Relaxed structures: Mg5Zn2O7

A uniaxial stress strained Mg5Zn2O7 along [001]. Positive strain is tensile. The atoms and the rest of the lattice relaxed, so that the only stress is the imposed one.

Mg5Zn2O7 (I4/mmm), -2.4% uniaxial strain along [001], relaxed in PBE (VASP):
{"group": "I4/mmm", "cell": {"a": 3.048, "c": 29.176}, "sites": [["Mg", "2a", 0, 0, 0], ["Mg", "4e", 0, 0, 0.2863], ["Mg", "4e", 0, 0, 0.4284], ["O", "2b", 0, 0, 0.5], ["O", "4e", 0, 0, 0.0706], ["O", "4e", 0, 0, 0.215], ["O", "4e", 0, 0, 0.3573], ["Zn", "4e", 0, 0, 0.1428]]}

Mg5Zn2O7 (I4/mmm), -1.2% uniaxial strain along [001], relaxed in PBE (VASP):
{"group": "I4/mmm", "cell": {"a": 3.036, "c": 29.534}, "sites": [["Mg", "2a", 0, 0, 0], ["Mg", "4e", 0, 0, 0.2862], ["Mg", "4e", 0, 0, 0.4285], ["O", "2b", 0, 0, 0.5], ["O", "4e", 0, 0, 0.0705], ["O", "4e", 0, 0, 0.215], ["O", "4e", 0, 0, 0.3573], ["Zn", "4e", 0, 0, 0.1427]]}

Mg5Zn2O7 (I4/mmm), +1.2% uniaxial strain along [001], relaxed in PBE (VASP):
{"group": "I4/mmm", "cell": {"a": 3.015, "c": 30.252}, "sites": [["Mg", "2a", 0, 0, 0], ["Mg", "4e", 0, 0, 0.2861], ["Mg", "4e", 0, 0, 0.4287], ["O", "2b", 0, 0, 0.5], ["O", "4e", 0, 0, 0.0704], ["O", "4e", 0, 0, 0.2151], ["O", "4e", 0, 0, 0.3574], ["Zn", "4e", 0, 0, 0.1427]]}

Mg5Zn2O7 (I4/mmm), +2.4% uniaxial strain along [001], relaxed in PBE (VASP):
{"group": "I4/mmm", "cell": {"a": 3.005, "c": 30.61}, "sites": [["Mg", "2a", 0, 0, 0], ["Mg", "4e", 0, 0, 0.2861], ["Mg", "4e", 0, 0, 0.4288], ["O", "2b", 0, 0, 0.5], ["O", "4e", 0, 0, 0.0703], ["O", "4e", 0, 0, 0.2151], ["O", "4e", 0, 0, 0.3574], ["Zn", "4e", 0, 0, 0.1426]]}

Mg5Zn2O7 (I4/mmm), +2.4% uniaxial strain along [001], other dimensions held, relaxed in PBE (VASP):
{"group": "I4/mmm", "cell": {"a": 3.025, "c": 30.61}, "sites": [["Mg", "2a", 0, 0, 0], ["Mg", "4e", 0, 0, 0.2861], ["Mg", "4e", 0, 0, 0.4287], ["O", "2b", 0, 0, 0.5], ["O", "4e", 0, 0, 0.0703], ["O", "4e", 0, 0, 0.215], ["O", "4e", 0, 0, 0.3574], ["Zn", "4e", 0, 0, 0.1427]]}
